Relaxed structures: Pb3SnI8

In a sheet of Pb3SnI8, a fraction x of the Sn atoms was replaced by Ge. Every composition used one cell of 24 atoms with 2 of these sites, and the atoms and the in-plane lattice relaxed.

A sheet of Pb3SnI8, relaxed in PBEsol (Quantum ESPRESSO):
24
Lattice="4.5192 15.6455 0 -9.0384 0 0 0 0 16.8125" pbc="T T F"
I -4.519 5.205 6.538
I 0 5.205 6.538
I -2.26 9.138 6.536
I 2.26 9.138 6.536
I -4.519 13.084 6.546
I 0 13.084 6.546
I -6.779 1.257 6.568
I -2.26 1.257 6.568
Sn -4.519 0 8.406
Sn 0 0 8.406
Pb -6.779 3.888 8.408
Pb -2.26 3.888 8.408
Pb -4.519 7.823 8.406
Pb 0 7.823 8.406
Pb -2.26 11.757 8.405
Pb 2.26 11.757 8.405
I -2.26 14.388 10.245
I 2.26 14.388 10.245
I -4.519 2.561 10.267
I 0 2.561 10.267
I -6.779 6.507 10.276
I -2.26 6.507 10.276
I -4.519 10.44 10.275
I 0 10.44 10.275

A sheet of Pb6SnGeI16, relaxed in PBEsol (Quantum ESPRESSO):
24
Lattice="4.4837 15.5495 0 -8.9674 0 0 0 0 16.8031" pbc="T T F"
I -4.484 5.131 6.526
I 0 5.187 6.53
I -2.253 9.093 6.518
I 2.253 9.093 6.518
I 0 13.012 6.52
I -6.842 1.181 6.627
I -2.125 1.181 6.627
I -4.484 13.16 6.592
Sn -4.484 0 8.402
Ge 0 0 8.402
Pb -6.743 3.836 8.411
Pb -2.224 3.836 8.411
Pb -4.484 7.755 8.396
Pb 0 7.794 8.407
Pb -2.259 11.713 8.392
Pb 2.259 11.713 8.392
I 0 2.39 10.211
I -2.358 14.369 10.176
I 2.358 14.369 10.176
I -4.484 2.538 10.283
I -6.737 6.456 10.286
I -2.231 6.456 10.286
I -4.484 10.363 10.273
I 0 10.419 10.277

A sheet of Pb3GeI8, relaxed in PBEsol (Quantum ESPRESSO):
24
Lattice="4.4315 15.4946 0 -8.863 0 0 0 0 16.7764" pbc="T T F"
I -4.431 5.138 6.501
I 0 5.138 6.501
I -2.216 9.078 6.488
I 2.216 9.078 6.488
I -4.431 13.123 6.565
I 0 13.123 6.565
I -6.647 1.122 6.667
I -2.216 1.122 6.667
Ge -4.431 0 8.388
Ge 0 0 8.388
Pb -6.647 3.8 8.398
Pb -2.216 3.8 8.398
Pb -4.431 7.747 8.388
Pb 0 7.747 8.388
Pb -2.216 11.694 8.378
Pb 2.216 11.694 8.378
I -2.216 14.372 10.109
I 2.216 14.372 10.109
I -4.431 2.371 10.212
I 0 2.371 10.212
I -6.647 6.416 10.288
I -2.216 6.416 10.288
I -4.431 10.356 10.275
I 0 10.356 10.275
